Relaxed structures: Zr2Ti2NbN5

Films of Zr2Ti2NbN5 with (100) faces were cut to different thicknesses. Each has the bulk's composition, and bare surfaces. Indices refer to the conventional cell of the ordered crystal (C2/m). The in-plane lattice was held at the bulk's, and all atoms relaxed.

The (100) surface of Zr2Ti2NbN5 (C2/m), 4.5 Å film, relaxed in PBE (Quantum ESPRESSO):
10
Lattice="7.663 0 0 0 3.1294 0 0 0 16.8393" pbc="T T F"
N 7.575 1.565 6.736
Ti 3.897 1.565 6.973
Zr 1.149 0 7.235
N 5 0 7.62
N 2.556 1.565 8.42
Nb 6.387 1.565 8.42
N 0.112 0 9.219
Zr 3.962 0 9.604
Ti 1.214 1.565 9.867
N 5.2 1.565 10.104

The (100) surface of Zr2Ti2NbN5 (C2/m), 9.1 Å film, relaxed in PBE (Quantum ESPRESSO):
20
Lattice="7.663 0 0 0 3.1294 0 0 0 21.3892" pbc="T T F"
N 7.629 1.565 6.804
Ti 3.953 1.565 6.936
Zr 1.175 0 7.372
N 5.075 0 7.463
N 2.542 1.565 8.416
Nb 6.389 1.565 8.368
N 0.034 0 9.328
Zr 3.838 0 9.39
Ti 1.299 1.565 10.159
N 5.26 1.565 10.28
N 2.408 0 11.109
Ti 6.369 0 11.23
Zr 3.83 1.565 11.999
N 7.633 1.565 12.062
Nb 1.279 0 13.021
N 5.126 0 12.973
N 2.592 1.565 13.926
Zr 6.492 1.565 14.017
Ti 3.715 0 14.454
N 0.038 0 14.585

The (100) surface of Zr2Ti2NbN5 (C2/m), 13.6 Å film, relaxed in PBE (Quantum ESPRESSO):
30
Lattice="7.663 0 0 0 3.1294 0 0 0 25.9391" pbc="T T F"
N 7.66 1.565 6.826
Ti 3.971 1.565 6.934
Zr 1.181 0 7.4
N 5.089 0 7.441
N 2.576 1.565 8.425
Nb 6.364 1.565 8.372
N 0.054 0 9.332
Zr 3.872 0 9.394
Ti 1.293 1.565 10.268
N 5.221 1.565 10.331
N 2.465 0 11.118
Ti 6.453 0 11.07
N 0.014 1.565 11.957
Zr 3.797 1.565 12.101
Nb 1.28 0 12.97
N 5.112 0 12.97
Zr 6.426 1.565 13.838
N 2.547 1.565 13.982
N 0.095 0 14.821
Ti 3.771 0 14.869
N 5.003 1.565 15.608
Ti 1.268 1.565 15.671
Zr 6.351 0 16.545
N 2.507 0 16.607
N 7.648 1.565 17.514
Nb 3.859 1.565 17.567
Zr 1.379 0 18.539
N 5.135 0 18.498
Ti 6.252 1.565 19.005
N 2.563 1.565 19.113

The (100) surface of Zr2Ti2NbN5 (C2/m), 18.2 Å film, relaxed in PBE (Quantum ESPRESSO):
40
Lattice="7.663 0 0 0 3.1294 0 0 0 30.4891" pbc="T T F"
N 7.662 1.565 6.825
Ti 3.969 1.565 6.934
Zr 1.191 0 7.396
N 5.091 0 7.45
N 2.578 1.565 8.431
Nb 6.375 1.565 8.37
N 0.059 0 9.328
Zr 3.878 0 9.397
Ti 1.312 1.565 10.245
N 5.231 1.565 10.327
N 2.47 0 11.127
Ti 6.471 0 11.088
N 0.021 1.565 11.942
Zr 3.814 1.565 12.104
Nb 1.253 0 12.962
N 5.131 0 12.975
Zr 6.453 1.565 13.844
N 2.574 1.565 13.949
N 0.071 0 14.864
Ti 3.801 0 14.913
Ti 1.316 1.565 15.576
N 5.046 1.565 15.625
N 2.542 0 16.54
Zr 6.326 0 16.645
Nb 3.864 1.565 17.527
N 7.649 1.565 17.514
Zr 1.302 0 18.385
N 5.095 0 18.548
N 2.646 1.565 19.362
Ti 6.309 1.565 19.401
Ti 3.805 0 20.244
N 7.549 0 20.162
Zr 1.239 1.565 21.092
N 5.058 1.565 21.161
N 2.539 0 22.058
Nb 6.405 0 22.119
N 0.025 1.565 23.04
Zr 3.925 1.565 23.093
Ti 1.148 0 23.555
N 5.118 0 23.664
